Relaxed structures: CsScTl2Cl6

One point defect at a time was put into CsScTl2Cl6: Cl vacancy (site 1 of 2); Cl vacancy (site 2 of 2). The perfect cell has 30 atoms. Its lattice was held, and the atoms relaxed.

A neutral Cl vacancy (site 1 of 2) in CsScTl2Cl6 (R3), 30-atom cell, spin-polarized, relaxed in PBEsol:
29
Lattice="-7.6805 0 0 3.8403 -6.6515 0 0 0 19.6995" pbc="T T T"
Cl -2.905 -4.038 1.606
Cl -2.547 -0.645 1.611
Cl -5.726 -1.944 1.876
Tl 0.206 -4.478 2.724
Sc -3.615 -2.26 3.253
Cl -4.925 -3.896 4.544
Cl -1.522 -2.643 4.483
Cl -4.194 -0.278 4.614
Tl -7.251 -0.173 5.333
Cs 0.608 -4.546 7.246
Cl -2.85 -4.607 7.755
Cl -5.857 -1.293 7.836
Cl -1.516 -0.901 7.94
Sc -3.537 -6.468 9.131
Tl -3.52 -2.475 9.87
Cl 2.476 -5.026 10.24
Cl -6.095 -0.336 11.096
Tl -0.773 -4.349 11.725
Cl 1.036 -5.708 14.203
Cl 0.103 -2.42 14.196
Cl -2.281 -4.802 14.314
Cs -4.259 -2.062 14.57
Tl 3.407 -6.541 15.725
Sc -0.286 -4.319 15.795
Cl 1.819 -3.989 17.089
Cl -1.035 -6.276 17.155
Cl -1.488 -2.644 17.22
Tl -3.918 -2.196 19.082
Cs -7.514 -0.093 19.482

A neutral Cl vacancy (site 2 of 2) in CsScTl2Cl6 (R3), 30-atom cell, spin-polarized, relaxed in PBEsol:
29
Lattice="-7.6805 0 0 3.8403 -6.6515 0 0 0 19.6995" pbc="T T T"
Cl -3.125 -4.124 1.935
Cl -5.8 -1.78 2.021
Cl -2.434 -0.632 1.995
Tl 0.045 -4.472 2.904
Sc -3.756 -2.199 3.454
Tl -3.801 -6.639 4.237
Cl -5.146 -3.8 4.795
Cl -1.697 -2.717 4.794
Cl -4.355 -0.234 4.917
Cl -0.921 -0.46 7.335
Cs 0.45 -4.154 7.363
Tl -3.451 -1.905 8.039
Cl -2.636 -4.696 8.334
Sc -3.961 -6.427 9.534
Cl -5.751 -0.676 10.432
Cl 2.348 -4.677 10.495
Cl -1.516 -1.628 10.456
Tl -0.342 -4.416 12.185
Cs -4.01 -2.264 12.918
Cl 0.926 -6.082 14.455
Cl 0.687 -2.701 14.474
Cl -2.175 -4.56 14.617
Tl -0.202 -0.041 15.739
Sc -0.117 -4.47 16.131
Cl -1.118 -6.325 17.454
Cl 2.008 -4.48 17.454
Cl -1.104 -2.655 17.539
Tl -3.872 -2.247 19.084
Cs -3.821 -6.647 19.531
